Relaxed structures: TiTaNbC3

In TiTaNbC3, one Ta atom in 4 was replaced by V, Mo or Sn. All runs used one cell of 24 atoms, in which the atoms and the lattice relaxed.

V substituting for Ta in TiTaNbC3 (P3m1), 1 in 4, relaxed in LDA:
{"group": "P3m1", "cell": {"a": 6.154, "c": 7.522}, "sites": [["C", "1a", 0, 0, 0.1595], ["C", "1b", "1/3", "2/3", 0.8376], ["C", "1c", "2/3", "1/3", 0.5026], ["C", "3d", 0.0002, 0.5001, 0.1602], ["C", "3d", 0.1636, 0.3273, 0.5053], ["C", "3d", 0.3271, 0.1635, 0.8344], ["Nb", "1b", "1/3", "2/3", 0.3303], ["Nb", "3d", 0.3318, 0.1659, 0.3313], ["Ta", "3d", 0.5001, 0.0002, 0.6708], ["Ti", "1c", "2/3", "1/3", 0.9999], ["Ti", "3d", 0.1654, 0.3309, 0.9986], ["V", "1a", 0, 0, 0.6683]]}

Mo substituting for Ta in TiTaNbC3 (P3m1), 1 in 4, relaxed in LDA:
{"group": "P3m1", "cell": {"a": 6.175, "c": 7.538}, "sites": [["C", "1a", 0, 0, 0.1597], ["C", "1b", "1/3", "2/3", 0.8373], ["C", "1c", "2/3", "1/3", 0.5027], ["C", "3d", 0.0003, 0.5001, 0.1605], ["C", "3d", 0.1667, 0.3333, 0.5024], ["C", "3d", 0.3321, 0.1661, 0.8374], ["Mo", "1a", 0, 0, 0.669], ["Nb", "1b", "1/3", "2/3", 0.3289], ["Nb", "3d", 0.3326, 0.1663, 0.3307], ["Ta", "3d", 0.5001, 0.0003, 0.6708], ["Ti", "1c", "2/3", "1/3", 0.9995], ["Ti", "3d", 0.1657, 0.3313, 0.9993]]}

Sn substituting for Ta in TiTaNbC3 (P3m1), 1 in 4, relaxed in LDA:
{"group": "P3m1", "cell": {"a": 6.217, "c": 7.606}, "sites": [["C", "1a", 0, 0, 0.1593], ["C", "1b", "1/3", "2/3", 0.8363], ["C", "1c", "2/3", "1/3", 0.5015], ["C", "3d", 0.0002, 0.5001, 0.1595], ["C", "3d", 0.1688, 0.3377, 0.499], ["C", "3d", 0.3422, 0.1711, 0.839], ["Nb", "1b", "1/3", "2/3", 0.3224], ["Nb", "3d", 0.3343, 0.1671, 0.3272], ["Sn", "1a", 0, 0, 0.6786], ["Ta", "3d", 0.5005, 0.001, 0.6703], ["Ti", "1c", "2/3", "1/3", 0.0091], ["Ti", "3d", 0.1682, 0.3363, 0.0027]]}
